Relaxed structures: LaGa

In LaGa, one Ga atom in 14 was replaced by Si, Sn or Pb. All runs used one cell of 28 atoms, in which the atoms and the lattice relaxed.

LaGa (C2/c), relaxed in r2SCAN:
{"group": "C2/c", "cell": {"a": 4.602, "b": 11.474, "c": 4.251, "beta": 90.01}, "sites": [["Ga", "4e", 0, 0.4327, 0.25], ["La", "4e", 0, 0.1385, 0.25]]}

LaGa (C2/c), relaxed in PBEsol:
{"group": "C2/c", "cell": {"a": 4.465, "b": 11.376, "c": 4.173, "beta": 90.02}, "sites": [["Ga", "4e", 0, 0.4336, 0.75], ["La", "4e", 0, 0.1444, 0.75]]}

Si substituting for Ga in LaGa (C2/c), 1 in 14, relaxed in r2SCAN:
28
Lattice="6.8814 5.7588 -4.2203 6.8814 -5.7588 -4.2203 -9.1764 0 -4.2223" pbc="T T T"
La 0.002 -1.594 -9.501
La 4.589 -1.602 -9.522
Ga 2.286 0.782 -9.503
Ga 6.878 0.751 -9.526
La -2.287 -4.143 -7.392
La 2.285 -4.143 -7.382
Ga -2.288 -0.774 -7.384
Ga 2.286 -0.774 -7.39
Ga 6.877 -0.793 -7.396
Ga 11.466 -0.777 -7.391
La -0.001 1.638 -7.387
La 4.58 1.592 -7.402
La 9.176 1.591 -7.401
Si -0.001 5.018 -7.387
Ga 4.587 -4.987 -5.276
La -4.591 -1.602 -5.252
La -0.004 -1.594 -5.273
La 4.587 -1.594 -5.276
Ga -2.288 0.782 -5.271
Ga 2.293 0.781 -5.272
Ga 6.881 0.781 -5.28
La 2.287 4.149 -5.29
La 6.887 4.149 -5.262
Ga -6.88 0.751 -5.248
Ga -2.291 -0.777 -3.161
Ga 2.298 -0.793 -3.156
La -0.001 1.591 -3.151
La 4.594 1.592 -3.149

Si substituting for Ga in LaGa (C2/c), 1 in 14, relaxed in PBEsol:
28
Lattice="6.6963 5.7019 -4.1501 6.6963 -5.7019 -4.1501 -8.928 0 -4.1495" pbc="T T T"
La 4.466 -1.636 -9.372
Ga 6.693 0.739 -9.365
La 0.002 -1.638 -9.338
Ga 2.22 0.766 -9.345
La -2.221 -4.055 -7.266
La 2.222 -4.055 -7.258
Ga -2.226 -0.76 -7.258
Ga 2.226 -0.76 -7.267
Ga 6.692 -0.775 -7.274
Ga 11.149 -0.762 -7.27
La 4.459 1.632 -7.28
La 8.924 1.637 -7.281
La 0 1.684 -7.262
Si 0 4.967 -7.262
Ga 4.464 -4.943 -5.188
La -4.465 -1.636 -5.153
La -0.001 -1.638 -5.186
La 4.464 -1.64 -5.188
Ga -6.692 0.739 -5.16
Ga -2.219 0.766 -5.179
Ga 2.233 0.762 -5.182
Ga 6.696 0.762 -5.193
La 2.224 4.056 -5.212
La 6.705 4.056 -5.163
Ga -2.221 -0.762 -3.105
Ga 2.237 -0.775 -3.101
La 0.004 1.637 -3.094
La 4.47 1.632 -3.095

Sn substituting for Ga in LaGa (C2/c), 1 in 14, relaxed in r2SCAN:
28
Lattice="6.9226 5.7785 -4.2601 6.9226 -5.7785 -4.2601 -9.2302 0 -4.2602" pbc="T T T"
La 0.009 -1.584 -9.583
Ga 2.329 0.778 -9.589
La 4.575 -1.619 -9.516
Ga 6.928 0.83 -9.527
La -2.312 -4.151 -7.465
Ga -2.314 -0.774 -7.467
La 0 1.527 -7.455
Sn 0 4.909 -7.455
La 2.312 -4.151 -7.446
Ga 2.313 -0.774 -7.443
Ga 6.93 -0.776 -7.449
Ga 11.571 -0.774 -7.448
La 4.6 1.598 -7.449
La 9.247 1.607 -7.433
La -4.575 -1.619 -5.395
Ga -6.928 0.83 -5.384
La 6.87 4.158 -5.41
Ga 4.615 -4.984 -5.325
La -0.009 -1.584 -5.327
La 4.615 -1.594 -5.325
Ga -2.329 0.778 -5.321
Ga 2.308 0.778 -5.316
Ga 6.922 0.778 -5.334
La 2.36 4.158 -5.241
Ga -2.341 -0.774 -3.203
Ga 2.3 -0.776 -3.202
La -0.017 1.607 -3.217
La 4.63 1.598 -3.202

Sn substituting for Ga in LaGa (C2/c), 1 in 14, relaxed in PBEsol:
28
Lattice="6.7352 5.7284 -4.1873 6.7352 -5.7284 -4.1873 -8.9786 0 -4.1846" pbc="T T T"
La 0.013 -1.624 -9.417
Ga 2.268 0.764 -9.417
Ga 6.738 0.818 -9.362
La 4.45 -1.66 -9.343
La -2.242 -4.067 -7.334
La 2.244 -4.067 -7.318
Ga -2.248 -0.759 -7.342
Ga 2.251 -0.759 -7.309
Ga 6.743 -0.761 -7.32
Ga 11.266 -0.758 -7.316
La 0.001 1.564 -7.326
La 4.476 1.647 -7.315
La 9 1.649 -7.31
Sn 0.001 4.874 -7.326
La -4.447 -1.66 -5.308
Ga -6.736 0.818 -5.29
La 6.68 4.068 -5.321
Ga 4.491 -4.955 -5.233
La -0.01 -1.624 -5.234
La 4.491 -1.643 -5.233
Ga -2.266 0.764 -5.234
Ga 2.246 0.764 -5.224
Ga 6.735 0.764 -5.243
La 2.301 4.068 -5.146
Ga -2.285 -0.758 -3.151
La -0.019 1.649 -3.157
La 4.505 1.647 -3.152
Ga 2.238 -0.761 -3.146

Pb substituting for Ga in LaGa (C2/c), 1 in 14, relaxed in r2SCAN:
28
Lattice="6.9305 5.7823 -4.27 6.9305 -5.7823 -4.27 -9.2401 0 -4.2693" pbc="T T T"
La 0.01 -1.584 -9.604
Ga 2.338 0.779 -9.61
La 4.571 -1.616 -9.516
Ga 6.938 0.853 -9.525
La -2.311 -4.155 -7.482
La 2.312 -4.155 -7.462
Ga -2.32 -0.776 -7.488
Ga 2.321 -0.776 -7.456
Ga 6.941 -0.77 -7.463
Ga 11.594 -0.772 -7.462
La 0 1.49 -7.472
La 4.601 1.601 -7.459
Pb 0 4.855 -7.472
La 9.263 1.613 -7.441
La -4.571 -1.616 -5.428
Ga -6.937 0.853 -5.419
La 6.864 4.166 -5.444
Ga 4.62 -4.981 -5.337
La -0.01 -1.584 -5.339
La 4.62 -1.596 -5.337
Ga -2.337 0.779 -5.333
Ga 2.31 0.778 -5.326
Ga 6.931 0.778 -5.349
La 2.377 4.166 -5.23
Ga -2.353 -0.772 -3.213
Ga 2.3 -0.77 -3.212
La -0.022 1.613 -3.234
La 4.64 1.601 -3.216

Pb substituting for Ga in LaGa (C2/c), 1 in 14, relaxed in PBEsol:
28
Lattice="6.7466 5.7323 -4.1967 6.7466 -5.7323 -4.1967 -8.9932 0 -4.193" pbc="T T T"
La 0.016 -1.622 -9.437
Ga 2.281 0.765 -9.435
Ga 6.752 0.842 -9.36
La 4.449 -1.658 -9.336
Ga -2.255 -0.76 -7.364
La -2.243 -4.071 -7.349
La 2.246 -4.071 -7.334
Ga 2.258 -0.76 -7.319
Ga 6.758 -0.756 -7.332
Ga 11.299 -0.756 -7.326
La 0.002 1.523 -7.341
La 4.479 1.649 -7.322
La 9.023 1.652 -7.316
Pb 0.002 4.822 -7.341
La 6.675 4.076 -5.362
La -4.445 -1.658 -5.347
Ga -6.749 0.842 -5.323
Ga 6.748 0.766 -5.257
Ga 4.498 -4.954 -5.245
La -0.012 -1.622 -5.246
La 4.498 -1.645 -5.245
Ga -2.278 0.765 -5.248
Ga 2.248 0.766 -5.233
La 2.321 4.076 -5.128
Ga -2.303 -0.756 -3.164
Ga 2.238 -0.756 -3.158
La 4.518 1.649 -3.167
La -0.026 1.652 -3.174
